Relaxed structures: Mn2NiAl3

Films of Mn2NiAl3 with (110) faces were cut to different thicknesses. Each has the bulk's composition, and bare surfaces. The in-plane lattice was held at the bulk's, and all atoms relaxed.

The (110) surface of Mn2NiAl3 (P4/mmm), 3.9 Å film, spin-polarized, relaxed in r2SCAN:
12
Lattice="10.1744 0 0 0 3.9 0 0 0 14.9509" pbc="T T F"
Al 1.357 0 6.382
Al 8.818 0 6.382
Al 5.087 0 6.521
Ni 0 1.95 6.542
Mn 3.173 1.95 6.47
Mn 7.001 1.95 6.47
Ni 0 0 8.409
Al 5.087 1.95 8.43
Mn 3.173 0 8.481
Mn 7.001 0 8.481
Al 1.357 1.95 8.569
Al 8.818 1.95 8.569

The (110) surface of Mn2NiAl3 (P4/mmm), 3.9 Å film, spin-polarized, relaxed in PBEsol:
12
Lattice="9.7338 0 0 0 3.9004 0 0 0 14.9509" pbc="T T F"
Al 1.398 0 6.369
Al 8.336 0 6.369
Al 4.867 0 6.476
Ni 0 1.95 6.542
Mn 3.071 1.95 6.627
Mn 6.662 1.95 6.627
Mn 3.071 0 8.324
Mn 6.662 0 8.324
Ni 0 0 8.409
Al 4.867 1.95 8.475
Al 1.398 1.95 8.582
Al 8.336 1.95 8.582

The (110) surface of Mn2NiAl3 (P4/mmm), 5.9 Å film, spin-polarized, relaxed in r2SCAN:
18
Lattice="10.1744 0 0 0 3.9 0 0 0 16.9017" pbc="T T F"
Al 1.399 0 6.376
Al 8.775 0 6.376
Al 5.087 0 6.465
Ni 0 1.95 6.549
Mn 3.251 1.95 6.45
Mn 6.923 1.95 6.45
Ni 0 0 8.451
Mn 3.212 0 8.451
Mn 6.963 0 8.451
Al 1.447 1.95 8.451
Al 5.087 1.95 8.451
Al 8.728 1.95 8.451
Al 5.087 0 10.437
Ni 0 1.95 10.353
Al 1.399 0 10.526
Al 8.775 0 10.526
Mn 3.251 1.95 10.452
Mn 6.923 1.95 10.452

The (110) surface of Mn2NiAl3 (P4/mmm), 5.9 Å film, spin-polarized, relaxed in PBEsol:
18
Lattice="9.7338 0 0 0 3.9004 0 0 0 16.9017" pbc="T T F"
Al 1.428 0 6.354
Al 8.306 0 6.354
Al 4.867 0 6.47
Ni 0 1.95 6.542
Mn 3.132 1.95 6.605
Mn 6.602 1.95 6.605
Ni 0 0 8.451
Mn 3.117 0 8.451
Mn 6.616 0 8.451
Al 1.427 1.95 8.451
Al 4.867 1.95 8.451
Al 8.307 1.95 8.451
Mn 3.132 1.95 10.296
Mn 6.602 1.95 10.296
Al 4.867 0 10.431
Ni 0 1.95 10.36
Al 1.428 0 10.548
Al 8.306 0 10.548

The (110) surface of Mn2NiAl3 (P4/mmm), 7.8 Å film, spin-polarized, relaxed in r2SCAN:
24
Lattice="10.1744 0 0 0 3.9 0 0 0 18.8526" pbc="T T F"
Al 1.408 0 6.392
Al 8.766 0 6.392
Al 5.087 0 6.456
Mn 3.256 1.95 6.457
Mn 6.919 1.95 6.457
Ni 0 1.95 6.579
Mn 3.256 0 8.449
Mn 6.918 0 8.449
Al 1.494 1.95 8.433
Al 5.087 1.95 8.429
Al 8.681 1.95 8.433
Ni 0 0 8.475
Al 1.494 0 10.42
Al 5.087 0 10.423
Al 8.681 0 10.42
Ni 0 1.95 10.378
Mn 3.256 1.95 10.404
Mn 6.918 1.95 10.404
Ni 0 0 12.273
Mn 3.256 0 12.396
Mn 6.919 0 12.396
Al 5.087 1.95 12.396
Al 1.408 1.95 12.461
Al 8.766 1.95 12.461

The (110) surface of Mn2NiAl3 (P4/mmm), 7.8 Å film, spin-polarized, relaxed in PBEsol:
24
Lattice="9.7338 0 0 0 3.9004 0 0 0 18.8526" pbc="T T F"
Al 1.445 0 6.373
Al 8.288 0 6.373
Al 4.867 0 6.464
Ni 0 1.95 6.57
Mn 3.15 1.95 6.607
Mn 6.584 1.95 6.607
Mn 3.153 0 8.435
Mn 6.581 0 8.435
Al 1.48 1.95 8.448
Al 8.253 1.95 8.448
Ni 0 0 8.464
Al 4.867 1.95 8.463
Al 1.48 0 10.404
Al 4.867 0 10.389
Al 8.253 0 10.404
Ni 0 1.95 10.388
Mn 3.153 1.95 10.417
Mn 6.581 1.95 10.417
Mn 3.15 0 12.245
Mn 6.584 0 12.245
Ni 0 0 12.282
Al 4.867 1.95 12.389
Al 1.445 1.95 12.479
Al 8.288 1.95 12.479
